Relaxed structures: Al3As2Sb

In Al3As2Sb, one Al atom in 15 (next to 3 As and 1 Sb) was replaced by Be, Zn or Ge. All runs used one cell of 30 atoms, in which the atoms and the lattice relaxed.

Be substituting for Al (next to 3 As and 1 Sb) in Al3As2Sb (Cm), 1 in 15, relaxed in PBE (VASP):
30
Lattice="-6.1335 6.2341 -2.9666 -6.1319 -6.2326 -2.967 -8.161 0.0012 5.9002" pbc="T T T"
Al -12.27 0.043 -5.702
Al -10.277 2.204 -3.06
Al -10.209 -2.232 -3.007
Sb -14.299 0.149 -1.648
Sb -10.217 0.004 -1.528
Sb -6.116 0.002 -1.513
As -10.215 4.136 -1.498
As -6.119 4.132 -1.48
As -10.071 -4.123 -1.41
As -6.26 -4.125 -1.395
Al -12.203 -4.035 -0.113
Be -8.181 -4.018 -0.088
Al -12.308 4.03 -0.126
Al -8.178 4.077 -0.054
Al -16.306 0 0.123
Al -12.321 -0.003 0.138
Al -8.18 -0.045 0.193
Al -4.076 0.043 0.212
As -8.164 -2.231 1.351
As -16.323 -2.094 1.449
As -16.359 2.104 1.436
As -12.262 -2.107 1.454
As -12.251 2.104 1.45
As -8.144 2.1 1.456
Al -10.171 -2.207 2.822
Al -14.299 -2.237 2.906
Al -14.311 2.203 2.863
Al -10.197 2.194 2.877
Sb -10.184 -0.02 4.381
Sb -6.125 -0.004 4.385

Zn substituting for Al (next to 3 As and 1 Sb) in Al3As2Sb (Cm), 1 in 15, relaxed in PBE (VASP):
30
Lattice="-6.2199 6.2604 -2.9718 -6.2213 -6.2635 -2.9755 -8.2671 0.0008 5.8904" pbc="T T T"
Al -12.437 0.019 -5.776
Al -10.368 2.2 -3.073
Al -10.387 -2.227 -3.045
Sb -14.487 0.031 -1.567
As -10.354 -4.156 -1.504
As -6.205 -4.156 -1.488
Sb -10.35 -0.004 -1.531
Sb -6.226 -0.017 -1.528
As -10.355 4.147 -1.508
As -6.221 4.158 -1.501
Al -12.423 -4.056 -0.129
Zn -8.296 -4.045 -0.105
Al -12.445 4.065 -0.112
Al -8.294 4.075 -0.075
Al -16.544 -0.011 0.123
Al -12.451 -0.013 0.125
Al -8.295 -0.014 0.17
Al -4.174 0.015 0.166
Sb -12.393 -6.257 1.419
As -16.564 -2.122 1.444
As -12.401 -2.119 1.444
As -16.542 2.11 1.431
As -12.418 2.109 1.437
As -8.268 -2.118 1.453
As -8.286 2.115 1.456
Al -14.481 -2.236 2.847
Al -10.324 -2.198 2.851
Al -14.486 2.202 2.851
Al -10.357 2.203 2.86
Sb -10.344 0.002 4.396

Ge substituting for Al (next to 3 As and 1 Sb) in Al3As2Sb (Cm), 1 in 15, relaxed in PBE (VASP):
30
Lattice="-6.2945 6.2639 -2.946 -6.293 -6.2648 -2.9512 -8.394 0.0034 5.9021" pbc="T T T"
Al -12.579 -0.013 -5.769
Al -10.503 -2.202 -3.024
Al -10.45 2.196 -3.025
As -10.577 -4.16 -1.496
As -6.207 -4.161 -1.511
Sb -10.485 -0.001 -1.484
Sb -6.301 -0.004 -1.485
As -10.488 4.144 -1.472
As -6.297 4.153 -1.471
Sb -14.69 -0.049 -1.446
Al -12.622 -4.053 -0.069
Ge -8.391 -4.068 -0.077
Al -12.572 4.063 -0.063
Al -8.393 4.054 -0.086
Al -4.21 -0.01 0.144
Al -16.798 0.003 0.167
Al -12.571 0.011 0.154
Al -8.392 0.015 0.152
As -16.794 -2.116 1.492
As -12.584 -2.102 1.478
As -8.394 -2.061 1.53
As -16.761 2.116 1.488
As -12.592 2.118 1.486
As -8.415 2.125 1.487
Al -14.681 -2.193 2.865
Al -10.501 -2.197 2.893
Al -14.677 2.205 2.883
Al -10.505 2.211 2.879
Sb -10.5 0.013 4.424
Sb -6.287 0.006 4.408
